Orthorhombic DyNd4Ni6Pb11 from first principles

The starting structure is that of Nd5Ni6In11 (Cmmm), with the Nd on one of its sites replaced by Dy, and In replaced by Pb.

VASP relaxed the atoms and the lattice in PBE, with PBE PAW potentials (Ni_pv, Nd_3, Dy_3, Pb_d), a 520 eV cutoff, Gaussian smearing of 0.1 eV and 3×3×6 k-points along the computed cell's own vectors. The spins are collinear and spin–orbit coupling is left out, so no moment has an orbital part. An atom's moment is the part within a sphere round it, so the atoms' moments needn't add up to the cell's.

Computing times, on virtual CPUs of a shared server
Method | k-points | Work | Runs | Total CPU time
PBE (VASP) | 3×3×6 | 1 cell of 22 atoms, relaxed | 5 | 14 h
A total includes any relaxation, mostly from another method's geometry, and further runs for band edges, spin states, other properties or references, whose cells and meshes can differ.

The 4f electrons of Nd are frozen in the core, as in Nd³⁺, so no computed moment includes theirs. By Hund's rules the free ion has 3.27 μB, from spin and orbit together, and a crystal's field can lower that. The 4f electrons of Dy are frozen in the core, as in Dy³⁺, so no computed moment includes theirs. By Hund's rules the free ion has 10 μB, from spin and orbit together, and a crystal's field can lower that. The PBE formation energy is against the pure elements, each relaxed by the same method, and has no fitted corrections. In a test on known compounds, such values lay typically 0.05 eV per atom from measured enthalpies, and over 0.18 in one case of ten. It doesn't show whether the crystal is stable against other compounds.

The crystal is orthorhombic, Cmmm (No. 65), with a = 15.388 Å, b = 16.057 Å, c = 4.278 Å. These and the sites are of the conventional cell, and the computed one has 22 atoms.

Element | Site | Position | Spin moment in PBE, without the 4f electrons of Nd and Dy (μB)
Ni | 4j | 0, 0.1131, 1/2 | 0.00
Ni | 8p | 0.0821, 0.3543, 0 | 0.00
Nd | 8p | 0.1310, 0.1690, 0 | 0.00
Dy | 2c | 0, 1/2, 1/2 | 0.00
Pb | 8q | 0.3040, 0.1597, 1/2 | 0.00
Pb | 4h | 0.1545, 0, 1/2 | 0.00
Pb | 4j | 0, 0.2790, 1/2 | 0.00
Pb | 4g | 0.3299, 0, 0 | 0.00
Pb | 2a | 0, 0, 0 | 0.00

Property | Method and value
Net spin moment of the 22-atom cell, without the 4f electrons of Nd and Dy | PBE gives 0.00 μB
Formation energy | PBE gives −0.225 eV/atom
Volume | PBE gives 24.02 Å³ per atom

In PBE the state given has no atom with a moment of 0.1 μB or more, and no gap or one of under 0.1 eV. Its spins started with sizes of 1.5 μB on Ni. The crystal was first relaxed from a start with parallel spins, and two other patterns of signs were then tried at that geometry. Both ended with much the same moments as the first. An order that wasn't tried may lie lower. The relaxation kept the symmetry of the atoms and their starting spins. Any distortions of under 0.02 Å were then averaged out.